Relaxed structures: Pd

In pure Pd, a fraction x of the Pd atoms was replaced by Au. Every composition used one cell of 4 atoms, and the atoms and the lattice relaxed.

PdAu (P4/mmm), relaxed in LDA (GPAW):
{"group": "P4/mmm", "cell": {"a": 2.798, "c": 3.951}, "sites": [["Au", "1a", 0, 0, 0], ["Pd", "1d", 0.5, 0.5, 0.5]]}
